Relaxed structures: TiHf3NbC5

One point defect at a time was put into TiHf3NbC5: C vacancy (site 4 of 5); Ti-on-Hf antisite (site 1 of 3); Hf vacancy (site 3 of 3). The perfect cell has 30 atoms. Its lattice was held, and the atoms relaxed.

TiHf3NbC5 (Cm), relaxed in PBEsol (VASP):
{"group": "Cm", "cell": {"a": 5.533, "b": 3.194, "c": 13.145, "beta": 98.07}, "sites": [["C", "2a", 0.1003, 0, 0.3008], ["C", "2a", 0.1981, 0.5, 0.0945], ["C", "2a", 0.3027, 0, 0.9079], ["C", "2a", 0.4005, 0.5, 0.7015], ["C", "2a", 0.4984, 0, 0.4951], ["Hf", "2a", 0.102, 0.5, 0.8059], ["Hf", "2a", 0.2001, 0, 0.6002], ["Hf", "2a", 0.3985, 0, 0.1956], ["Nb", "2a", 0.2992, 0.5, 0.3976], ["Ti", "2a", 0.0002, 0, 0.0009]]}

A neutral C vacancy (site 4 of 5) in TiHf3NbC5 (Cm), 30-atom cell, relaxed in PBEsol (VASP):
29
Lattice="0 5.5327 0 4.7914 2.7663 0 -1.5971 -0.9221 -13.0151" pbc="T T T"
C 0.005 0.003 -11.791
C 1.592 2.769 -11.791
C 3.194 5.527 -11.791
Hf 1.537 0.888 -10.53
Hf 0.06 3.654 -10.53
Hf 3.194 3.757 -10.53
C 0 1.844 -9.134
C 1.597 4.611 -9.134
Hf 0.058 0.033 -7.752
Hf 1.54 2.8 -7.753
Hf 3.195 5.466 -7.753
C 1.59 0.918 -6.466
C 0.007 3.685 -6.466
C 3.195 3.696 -6.466
Nb 0 1.845 -5.156
Nb 3.195 1.845 -5.196
Nb 1.598 4.61 -5.156
C 0 0 -3.911
C 1.597 2.767 -3.912
C 3.195 5.533 -3.912
Hf 1.596 0.922 -2.559
Hf -0.002 3.69 -2.559
Hf 3.195 3.686 -2.559
C 0 1.848 -1.219
C 3.191 1.842 -1.223
C 1.6 4.609 -1.219
Ti 0 0 -0.009
Ti 1.595 2.767 -0.049
Ti 3.194 5.531 -0.049

A neutral Ti-on-Hf antisite (site 1 of 3) in TiHf3NbC5 (Cm), 30-atom cell, relaxed in PBEsol (VASP):
30
Lattice="0 5.5327 0 4.7914 2.7663 0 -1.5971 -0.9221 -13.0151" pbc="T T T"
C 0 0 -11.832
C 1.597 2.766 -11.834
C 3.194 5.533 -11.832
Hf -0.001 3.689 -10.499
Hf 3.195 3.689 -10.498
Hf 1.597 6.454 -10.499
C 0.001 1.845 -9.128
C 3.194 1.844 -9.129
C 1.597 4.611 -9.129
Hf 1.597 2.766 -7.804
Hf 0.001 5.532 -7.803
Hf 3.195 5.534 -7.803
C 1.597 0.922 -6.429
C 0 3.689 -6.429
C 3.195 3.689 -6.422
Nb -0.004 1.842 -5.147
Nb 3.195 1.85 -5.147
Nb 1.602 4.608 -5.147
C -0.023 0.013 -3.884
C 1.62 2.779 -3.884
C 3.194 5.507 -3.884
Hf 1.597 0.922 -2.551
Hf 0 3.688 -2.551
Ti 3.194 3.688 -2.538
C -0.034 1.825 -1.264
C 3.194 1.883 -1.264
C 1.63 4.591 -1.264
Ti 1.603 2.77 -0.038
Ti 4.784 2.77 -0.038
Ti 3.194 5.525 -0.038

A neutral Hf vacancy (site 3 of 3) in TiHf3NbC5 (Cm), 30-atom cell, relaxed in PBEsol (VASP):
29
Lattice="0 5.5327 0 4.7914 2.7663 0 -1.5971 -0.9221 -13.0151" pbc="T T T"
Ti -0.03 1.827 -12.982
Ti 3.194 1.88 -12.981
Ti 1.628 4.593 -12.981
C 1.514 2.718 -11.883
C 0.083 5.485 -11.884
C 3.194 5.629 -11.884
Hf 0 3.689 -10.478
Hf 1.598 6.454 -10.478
C 0.07 1.885 -9.083
C 1.527 4.651 -9.084
C 3.194 7.296 -9.084
Hf -0.024 0.014 -7.849
Hf 1.621 2.78 -7.849
Hf 3.195 5.505 -7.849
C 3.193 3.687 -6.459
C 0 3.69 -6.427
C 1.598 6.454 -6.427
Nb 0.012 1.851 -5.176
Nb 1.585 4.617 -5.189
Nb 3.194 7.363 -5.189
C -0.001 0.003 -3.913
C 1.596 2.765 -3.913
C 3.197 5.53 -3.913
Hf 0 3.7 -2.53
Hf 3.184 3.682 -2.535
Hf 1.607 6.449 -2.53
C 3.194 1.844 -1.254
C 1.597 4.61 -1.254
C 0 1.844 -1.205
